Relaxed structures: HfSnSSe3

One point defect at a time was put into a sheet of HfSnSSe3: S-on-Sn antisite; Se vacancy (site 2 of 3); Se vacancy (site 3 of 3). The perfect cell has 24 atoms. Its lattice was held, and the atoms relaxed.

A sheet of HfSnSSe3, relaxed in HSE06:
24
Lattice="7.6314 6.5123 0 -7.6357 6.5073 0 0 0 16.1595" pbc="T T F"
Se -4.761 5.494 6.508
Se 2.873 5.496 6.508
Se -2.89 8.749 6.508
Se 4.744 8.752 6.508
S 0.92 2.251 6.578
S -0.935 5.506 6.578
S 0.918 8.761 6.578
S -0.937 12.015 6.578
Hf -0.828 3.4 7.917
Hf -6.821 6.653 7.917
Hf 0.813 6.656 7.917
Hf -0.83 9.91 7.917
Sn 2.9 3.4 8.131
Sn -2.916 6.653 8.131
Sn 4.718 6.656 8.131
Sn 2.898 9.91 8.131
Se -0.933 1.254 9.592
Se -2.775 4.466 9.601
Se 0.919 4.509 9.592
Se 4.859 4.469 9.601
Se -4.875 7.721 9.601
Se 2.758 7.723 9.601
Se -0.935 7.764 9.592
Se 0.917 11.019 9.592

A sheet of HfSnSSe3, relaxed in PBEsol:
24
Lattice="7.563 6.4576 0 -7.5672 6.4526 0 0 0 16.1595" pbc="T T F"
S 0.913 2.22 6.547
S -0.928 5.447 6.547
Se -4.724 5.46 6.511
Se 2.841 5.463 6.511
Se -2.858 8.688 6.511
S 0.911 8.675 6.547
Se 4.707 8.691 6.511
S -0.93 11.902 6.547
Hf -0.799 3.373 7.889
Hf -6.782 6.599 7.889
Hf 0.783 6.601 7.889
Hf -0.801 9.828 7.889
Sn 2.876 3.375 8.158
Sn -2.891 6.6 8.158
Sn 4.674 6.603 8.158
Sn 2.874 9.83 8.158
Se -0.892 1.265 9.601
Se -2.707 4.402 9.622
Se 4.858 4.405 9.622
Se 0.878 4.493 9.601
Se -4.874 7.629 9.622
Se 2.691 7.632 9.622
Se -0.894 7.72 9.601
Se 0.876 10.948 9.601

A sheet of HfSnSSe3, relaxed in r2SCAN:
24
Lattice="7.6442 6.5254 0 -7.6484 6.5205 0 0 0 16.1595" pbc="T T F"
Se -4.782 5.516 6.499
Se 2.864 5.518 6.499
Se -2.882 8.778 6.499
Se 4.765 8.78 6.499
S 0.917 2.253 6.584
S -0.932 5.514 6.584
S 0.915 8.776 6.584
S -0.934 12.037 6.584
Hf -0.829 3.407 7.926
Hf -6.833 6.666 7.926
Hf 0.813 6.669 7.926
Hf -0.831 9.93 7.926
Sn 2.903 3.404 8.121
Sn -2.919 6.663 8.121
Sn 4.727 6.666 8.121
Sn 2.901 9.927 8.121
Se -0.933 1.258 9.594
Se -2.78 4.47 9.604
Se 0.919 4.52 9.594
Se 4.866 4.473 9.604
Se -4.883 7.731 9.604
Se 2.764 7.733 9.604
Se -0.935 7.781 9.594
Se 0.917 11.043 9.594

A neutral S-on-Sn antisite in a sheet of HfSnSSe3, 24-atom cell, relaxed in HSE06:
24
Lattice="7.6314 6.5123 0 -7.6357 6.5073 0 0 0 16.1595" pbc="T T F"
Se 2.902 5.616 6.428
Se -2.897 8.812 6.446
Se -4.86 5.505 6.509
Se 4.774 8.823 6.545
S 1.003 2.201 6.629
S -0.853 5.449 6.596
S 0.859 8.755 6.577
S -0.976 12.113 6.597
Hf 0.857 6.574 7.834
Hf -0.99 9.902 7.785
Hf -0.779 3.385 7.898
Sn 2.952 3.431 7.951
Hf -6.748 6.531 7.952
Sn 2.771 9.954 8.04
Sn 4.754 6.692 8.125
S -2.886 6.62 8.605
Se -0.905 1.295 9.622
Se 1.042 4.464 9.564
Se 4.803 4.474 9.574
Se -2.782 4.59 9.648
Se -4.658 7.588 9.644
Se -1.091 7.683 9.57
Se 2.731 7.808 9.569
Se 0.775 10.925 9.605

A neutral S-on-Sn antisite in a sheet of HfSnSSe3, 24-atom cell, relaxed in PBEsol:
24
Lattice="7.563 6.4576 0 -7.5672 6.4526 0 0 0 16.1595" pbc="T T F"
Se 2.834 5.479 6.467
Se -2.86 8.592 6.518
S -0.945 11.928 6.532
S 0.894 2.239 6.578
Se -4.677 5.537 6.577
S 0.971 8.689 6.562
Se 4.719 8.722 6.583
S -1.017 5.494 6.691
Hf -0.837 9.796 7.801
Hf -6.776 6.567 7.884
Hf 0.816 6.591 7.874
Hf -0.806 3.396 7.973
Sn 2.89 3.343 8.055
S -2.907 6.598 8.176
Sn 4.656 6.605 8.175
Sn 2.876 9.901 8.21
Se -4.666 7.478 9.498
Se -1.064 7.644 9.47
Se -0.852 1.27 9.639
Se 4.847 4.37 9.571
Se 0.99 4.472 9.608
Se -2.725 4.558 9.629
Se 2.655 7.674 9.645
Se 0.784 10.906 9.597

A neutral S-on-Sn antisite in a sheet of HfSnSSe3, 24-atom cell, relaxed in r2SCAN:
24
Lattice="7.6442 6.5254 0 -7.6484 6.5205 0 0 0 16.1595" pbc="T T F"
Se 2.896 5.606 6.441
Se -4.826 5.542 6.54
Se -2.894 8.793 6.48
Se 4.781 8.832 6.546
S 0.981 2.216 6.62
S -0.874 5.476 6.598
S 0.892 8.784 6.585
S -0.966 12.104 6.592
Hf 0.844 6.608 7.842
Hf -0.952 9.906 7.809
Hf -0.791 3.404 7.9
Hf -6.793 6.566 7.939
Sn 2.946 3.424 7.986
Sn 4.743 6.697 8.139
Sn 2.823 9.981 8.094
S -2.929 6.652 8.467
Se -1.075 7.699 9.538
Se -0.903 1.298 9.619
Se 1.018 4.484 9.569
Se 4.829 4.469 9.584
Se -2.789 4.594 9.624
Se -4.685 7.605 9.601
Se 2.725 7.797 9.595
Se 0.795 10.972 9.607

A neutral Se vacancy (site 2 of 3) in a sheet of HfSnSSe3, 24-atom cell, relaxed in HSE06:
23
Lattice="7.6314 6.5123 0 -7.6357 6.5073 0 0 0 16.1595" pbc="T T F"
Se -2.57 8.639 6.244
S 0.587 2.207 6.412
Se -4.735 5.418 6.353
S -0.833 11.974 6.437
S -0.784 5.539 6.705
Se 4.683 8.471 6.755
S 1.019 8.58 6.807
Sn 2.879 3.467 7.494
Hf -6.738 6.635 7.729
Hf -0.875 9.996 7.803
Sn -2.933 6.628 7.902
Hf -0.835 3.405 8.026
Sn 2.802 9.869 8.151
Hf 0.572 6.715 8.446
Sn 4.847 6.866 8.774
Se -4.823 7.887 9.232
Se 4.851 4.427 9.434
Se -2.869 4.503 9.533
Se 0.906 11.079 9.519
Se 0.897 4.442 9.654
Se -1.177 7.917 9.731
Se -0.649 1.292 9.771
Se 2.693 7.714 9.897

A neutral Se vacancy (site 2 of 3) in a sheet of HfSnSSe3, 24-atom cell, relaxed in PBEsol:
23
Lattice="7.563 6.4576 0 -7.5672 6.4526 0 0 0 16.1595" pbc="T T F"
Se -2.566 8.595 6.264
S 0.628 2.192 6.406
Se -4.734 5.395 6.362
S -0.971 11.954 6.54
S -0.773 5.493 6.665
Se 4.667 8.475 6.681
S 0.971 8.519 6.788
Sn 2.858 3.455 7.582
Hf -6.679 6.598 7.756
Hf -0.866 9.899 7.834
Sn -2.914 6.575 7.931
Hf -0.83 3.384 7.977
Sn 2.785 9.766 8.168
Hf 0.564 6.65 8.411
Sn 4.906 6.724 8.606
Se -4.802 7.813 9.302
Se 4.826 4.331 9.506
Se 0.883 10.995 9.537
Se -2.803 4.447 9.554
Se 0.869 4.4 9.655
Se -1.146 7.86 9.742
Se -0.633 1.314 9.753
Se 2.703 7.545 9.788

A neutral Se vacancy (site 2 of 3) in a sheet of HfSnSSe3, 24-atom cell, relaxed in r2SCAN:
23
Lattice="7.6442 6.5254 0 -7.6484 6.5205 0 0 0 16.1595" pbc="T T F"
Se -2.582 8.673 6.249
S 0.601 2.215 6.427
Se -4.752 5.444 6.351
S -0.832 12.001 6.443
S -0.789 5.542 6.703
Se 4.7 8.499 6.734
S 1.007 8.598 6.799
Sn 2.886 3.484 7.515
Hf -6.747 6.65 7.736
Hf -0.875 10.016 7.802
Sn -2.936 6.643 7.91
Hf -0.837 3.413 8.03
Sn 2.807 9.886 8.147
Hf 0.574 6.727 8.435
Sn 4.858 6.872 8.747
Se -4.834 7.903 9.246
Se 4.865 4.432 9.438
Se -2.868 4.502 9.542
Se 0.904 11.1 9.52
Se 0.894 4.455 9.652
Se -1.166 7.926 9.73
Se -0.66 1.291 9.769
Se 2.693 7.707 9.883

A neutral Se vacancy (site 3 of 3) in a sheet of HfSnSSe3, 24-atom cell, relaxed in HSE06:
23
Lattice="7.6314 6.5123 0 -7.6357 6.5073 0 0 0 16.1595" pbc="T T F"
Se -4.786 5.658 6.44
Se -2.724 8.781 6.36
S -1.065 11.927 6.443
S 0.727 2.268 6.487
S -0.703 5.488 6.499
Se 4.698 8.752 6.592
Se 2.873 5.419 6.726
S 0.992 8.735 6.714
Hf -7.018 6.599 7.609
Sn -2.589 6.56 7.67
Hf -0.901 9.852 7.936
Hf -0.846 3.379 7.982
Sn 2.828 9.944 8.085
Hf 0.938 6.61 8.164
Sn 4.662 6.669 8.279
Sn 2.903 3.254 8.368
Se -2.86 4.639 9.469
Se 0.948 11.177 9.457
Se -0.801 1.218 9.567
Se -1.065 7.76 9.589
Se 0.725 4.523 9.75
Se 5.017 4.499 9.69
Se 2.799 7.786 9.775

A neutral Se vacancy (site 3 of 3) in a sheet of HfSnSSe3, 24-atom cell, relaxed in PBEsol:
23
Lattice="7.563 6.4576 0 -7.5672 6.4526 0 0 0 16.1595" pbc="T T F"
Se -4.768 5.633 6.45
Se -2.707 8.741 6.35
S 0.746 2.259 6.486
S -0.69 5.441 6.489
S -1.077 11.821 6.451
Se 4.675 8.697 6.579
Se 2.83 5.378 6.689
S 0.972 8.649 6.703
Hf -6.972 6.551 7.622
Sn -2.575 6.517 7.687
Hf -0.883 9.749 7.945
Hf -0.836 3.363 7.97
Hf 0.925 6.558 8.149
Sn 2.809 9.855 8.112
Sn 2.865 3.217 8.32
Sn 4.642 6.592 8.259
Se -2.797 4.591 9.503
Se 0.91 11.104 9.467
Se -0.777 1.23 9.581
Se -1.04 7.7 9.616
Se 4.972 4.419 9.695
Se 0.726 4.478 9.745
Se 2.761 7.685 9.78

A neutral Se vacancy (site 3 of 3) in a sheet of HfSnSSe3, 24-atom cell, relaxed in r2SCAN:
23
Lattice="7.6442 6.5254 0 -7.6484 6.5205 0 0 0 16.1595" pbc="T T F"
Se -4.803 5.687 6.449
Se -2.723 8.807 6.363
S 0.734 2.269 6.495
S -0.716 5.502 6.504
S -1.063 11.955 6.453
Se 4.716 8.783 6.577
Se 2.866 5.43 6.707
S 0.985 8.754 6.715
Hf -7.031 6.615 7.623
Sn -2.603 6.578 7.689
Hf -0.899 9.868 7.949
Hf -0.847 3.388 7.978
Sn 2.838 9.96 8.09
Hf 0.939 6.624 8.154
Sn 2.911 3.256 8.345
Sn 4.678 6.675 8.255
Se -2.856 4.634 9.487
Se 0.944 11.2 9.463
Se -0.809 1.23 9.567
Se -1.057 7.777 9.596
Se 0.739 4.529 9.735
Se 5.016 4.5 9.687
Se 2.802 7.785 9.767
